Hf2ZrTiSi4 (I-4m2)

Hf2ZrTiSi4 was built from Hf2ZrTiC4 (I-4m2; itself made from HfC by substitution) by replacing C by Si.

How was it computed?
The DFT code relaxed the cell in PBEsol, with the DFT code's soft PAW datasets, plane waves to 420 eV, Gaussian smearing of 0.1 eV. A copy was also relaxed with the machine-learned potential PET-MAD-S 1.6 and r2SCAN.

Computing times, on virtual CPUs of a shared Intel Xeon (Granite Rapids) server
Method | k-points | One run
PBEsol | 12×12×12 | 3 min on 2 CPUs
r2SCAN | 12×12×12 | 3.2 min on 2 CPUs
PET-MAD-S 1.6 | n/a | under 1 s on 1 CPU
One run is the wall time to compute the 8-atom cell from scratch, at fixed geometry with those k-points, plus any analysis of its bands, orbitals and charges, which differs between methods.

The density of states is a broadened average over interpolated bands, and can be 20% or more from the value at the Fermi level itself.

What does the calculation predict?
Property | PBEsol | PET-MAD-S 1.6 | r2SCAN
Formation energy (eV/atom) | −0.587 | −0.565 | −0.582
Volume per atom (Å³) | 18.11 | 18.38 | 18.66
Bulk modulus (GPa) | 122 | n/a | 118
Density of states at E_F (states/eV per atom) | 0.27 | n/a | 0.22
Shear modulus (GPa) | 36 | n/a | 40
Highest phonon at Γ (cm⁻¹) | n/a | 398 | 375

It has no band gap in PBEsol, and the states at the Fermi level are mainly Si p, Hf d and Ti d.

What is known of its stability?
At 0 K, r2SCAN finds no imaginary vibration at the zone centre, though PET-MAD-S 1.6 finds a vibration that is very soft or unstable.

Where are the atoms?
The crystal is tetragonal (I-4m2). Its primitive cell in extended XYZ format, in Å:
8
Lattice="-2.6283 2.6283 5.2435 2.6283 -2.6283 5.2435 2.6283 2.6283 -5.2435" pbc="T T T"
Si 0 0 7.813
Si 2.628 0 5.234
Si 0 0 2.674
Si 2.628 0 0.009
Ti 0 0 5.244
Zr 0 2.628 2.622
Hf 0 0 0
Hf 2.628 0 2.622